Computed properties of MgZrRu4 (F-43m)

MgZrRu4 was derived from MgTiFe4 (F-43m) by replacing Ti by Zr, then replacing Fe by Ru.

Our DFT code relaxed the cell in r2SCAN, with our DFT code's soft PAW datasets, plane waves to 500 eV, Gaussian smearing of 0.1 eV. A copy was also relaxed with the hybrid HSE06 (our DFT code), PBEsol (our DFT code) and the machine-learned potential MACE-MPA-0.

Computing times, on virtual CPUs of a shared AMD EPYC server
Method | k-points | One run
r2SCAN (our DFT code) | 10×10×10 | 47 s on 1 CPU
r2SCAN (VASP) | 10×10×10 | not given
PBEsol (our DFT code) | 10×10×10 | 27 s on 1 CPU
r2SCAN+rVV10 (our DFT code) | 10×10×10 | 31 s on 1 CPU
MS0 (VASP) | 10×10×10 | not given
HSE06 (our DFT code) | 8×8×8 | 45 s on 6 CPUs
MACE-MPA-0 | n/a | under 1 s on 1 CPU
PBEsol+DMFT (w2dynamics) | 14×14×14 | not given
One run is the wall time to compute the 6-atom cell from scratch, at fixed geometry with those k-points, plus any analysis of its bands, orbitals and charges, which differs between methods. DMFT's k-points and times are for primitive cells, which can have fewer atoms, and one run covers its bands and all the iterations of its loop.

HSE06 tends to make a metal's bands too wide and its moments too large, so a GGA is often nearer to measurement. The density of states is a broadened average over interpolated bands, and can be 20% or more from the value at the Fermi level itself.

The crystal is cubic, F-43m (No. 216), with a = 7.266 Å. Its sites are Mg 4a (0, 0, 0); Zr 4c (1/4, 1/4, 1/4); Ru 16e (0.125, 0.125, 0.625).

Property | r2SCAN | HSE06 | PBEsol | MACE-MPA-0
Formation energy (eV/atom) | −0.161 | n/a | −0.112 | −0.145
Volume per atom (Å³) | 15.98 | 15.73 | 15.74 | 16.25
Bulk modulus (GPa) | n/a | 219 | 215 | n/a
Density of states at E_F (states/eV per atom) | 1.07 | 0.62 | 1.15 | n/a
Shear modulus (GPa) | n/a | n/a | 50 | n/a
Debye temperature from elasticity (K) | n/a | n/a | 313 | n/a
Highest phonon at Γ (cm⁻¹) | 311 | n/a | 322 | 235

It has no band gap in r2SCAN, and the states at the Fermi level are mainly Ru d. It has none in HSE06 either. Dynamical mean-field theory (PBEsol+DMFT in w2dynamics; U = 4.7 eV and J = 0.62 eV on Ru d) describes the paramagnet at 600 K. Such results depend on U and J. The paramagnet is a Fermi liquid. It has a mass enhancement of 1.3 and no large unscreened d moment.

At 0 K, r2SCAN finds no imaginary vibration at the zone centre, though MACE-MPA-0 finds it unstable, with imaginary vibration at the zone centre (down to 62i cm⁻¹).